Relaxed structures: NdNiAl2

A uniaxial stress strained NdNiAl2 along [001]. Positive strain is tensile. The atoms and the rest of the lattice relaxed, so that the only stress is the imposed one.

NdNiAl2 (Cmcm), -2% uniaxial strain along [001], spin-polarized, relaxed in PBEsol (VASP) (doubtful: the cells may be in different spin or electronic states, so their differences needn't come from the stated change):
{"group": "Cmcm", "cell": {"a": 4.078, "b": 10.517, "c": 6.773}, "sites": [["Al", "8f", 0, 0.3333, 0.554], ["Nd", "4c", 0, 0.0501, 0.75], ["Ni", "4c", 0, 0.2137, 0.25]]}

NdNiAl2 (Cmcm), -1% uniaxial strain along [001], spin-polarized, relaxed in PBEsol (VASP) (doubtful: the cells may be in different spin or electronic states, so their differences needn't come from the stated change):
{"group": "Cmcm", "cell": {"a": 4.067, "b": 10.469, "c": 6.842}, "sites": [["Al", "8f", 0, 0.3334, 0.5545], ["Nd", "4c", 0, 0.0501, 0.75], ["Ni", "4c", 0, 0.2154, 0.25]]}

NdNiAl2 (Cmcm), +1% uniaxial strain along [001], spin-polarized, relaxed in PBEsol (VASP) (doubtful: the cells may be in different spin or electronic states, so their differences needn't come from the stated change):
{"group": "Cmcm", "cell": {"a": 4.049, "b": 10.37, "c": 6.98}, "sites": [["Al", "8f", 0, 0.3329, 0.5554], ["Nd", "4c", 0, 0.0493, 0.75], ["Ni", "4c", 0, 0.2181, 0.25]]}

NdNiAl2 (Cmcm), +2% uniaxial strain along [001], spin-polarized, relaxed in PBEsol (VASP) (doubtful: the cells may be in different spin or electronic states, so their differences needn't come from the stated change):
{"group": "Cmcm", "cell": {"a": 4.042, "b": 10.312, "c": 7.049}, "sites": [["Al", "8f", 0, 0.3331, 0.5558], ["Nd", "4c", 0, 0.0491, 0.75], ["Ni", "4c", 0, 0.2198, 0.25]]}

NdNiAl2 (Cmcm), +2% uniaxial strain along [001], other dimensions held, spin-polarized, relaxed in PBEsol (VASP) (doubtful: the cells may be in different spin or electronic states, so their differences needn't come from the stated change):
{"group": "Cmcm", "cell": {"a": 4.072, "b": 10.361, "c": 7.049}, "sites": [["Al", "8f", 0, 0.3323, 0.5559], ["Nd", "4c", 0, 0.0488, 0.75], ["Ni", "4c", 0, 0.2192, 0.25]]}
